Relaxed structures: SnGe3SSe3

In SnGe3SSe3, every Sn atom was replaced by Mn, Cu, Pt or Pb. Each began in the structure of SnGe3SSe3, and the atoms and the lattice relaxed within its symmetry.

SnGe3SSe3 (R3m), relaxed in PBE (VASP):
{"group": "R3m", "cell": {"a": 4.0, "c": 41.629}, "sites": [["Ge", "3a", 0, 0, 0.0001], ["Ge", "3a", 0, 0, 0.2515], ["Ge", "3a", 0, 0, 0.5093], ["S", "3a", 0, 0, 0.8718], ["Se", "3a", 0, 0, 0.1276], ["Se", "3a", 0, 0, 0.3666], ["Se", "3a", 0, 0, 0.6181], ["Sn", "3a", 0, 0, 0.755]]}
